Crystal record: HfSb3 (Cmcm)

HfSb3 was derived from HfBi3 (Cmcm) by replacing Bi by Sb.

The geometry is from r2SCAN (our DFT code, 500 eV cutoff) under symmetry constraints. Values from the hybrid HISS (our DFT code), PBEsol (our DFT code) and the machine-learned potential PET-OMat-S follow a separate relaxation.

Computing times, on virtual CPUs of a shared AMD EPYC server
Method | k-points | One run
r2SCAN (our DFT code) | 9×9×4 | 2 min on 1 CPU
PBEsol (our DFT code) | 9×9×4 | 80 s on 1 CPU
OFR2 (VASP) | 9×9×4 | not given
SCAN (VASP) | 9×9×4 | not given
HISS (our DFT code) | 7×7×3 | 54 s on 6 CPUs
PET-OMat-S | n/a | under 1 s on 1 CPU
One run is the wall time to compute the 8-atom cell from scratch, at fixed geometry with those k-points, plus any analysis of its bands, orbitals and charges, which differs between methods.

HISS tends to make a metal's bands too wide and its moments too large, so a GGA is often nearer to measurement. HISS is a doubly range-separated hybrid on PBE, with exact exchange only at middle range. The density of states is a broadened average over interpolated bands, and can be 20% or more from the value at the Fermi level itself.

The crystal is orthorhombic (Cmcm). Its primitive cell in extended XYZ format, in Å:
8
Lattice="1.9798 -5.2253 0 1.9798 5.2253 0 0 0 9.5579" pbc="T T T"
Hf 1.98 -2.907 2.389
Hf 1.98 2.907 7.168
Sb 1.98 4.499 2.389
Sb 1.98 -4.499 7.168
Sb 1.98 -1.413 5.009
Sb 1.98 1.413 4.548
Sb 1.98 1.413 0.231
Sb 1.98 -1.413 9.327

Formation energy (eV/atom): r2SCAN gives −0.293, PBEsol gives −0.339, PET-OMat-S gives −0.232
Volume per atom (Å³): r2SCAN gives 24.72, HISS gives 24.20, PBEsol gives 23.89, PET-OMat-S gives 25.02
Bulk modulus (GPa): r2SCAN gives 81, PBEsol gives 85, PET-OMat-S gives 82
Density of states within 0.4 eV of E_F (states/eV per atom): r2SCAN gives 0.36, HISS gives 0.31, PBEsol gives 0.40
Shear modulus (GPa): r2SCAN gives 48, PBEsol gives 49, PET-OMat-S gives 34
Debye temperature from elasticity (K): r2SCAN gives 261, PBEsol gives 262, PET-OMat-S gives 221

It has no band gap in r2SCAN, and the states at the Fermi level are mainly Sb p and Hf d. It has none in HISS either.

At 0 K, PBEsol finds no imaginary vibration at the zone centre.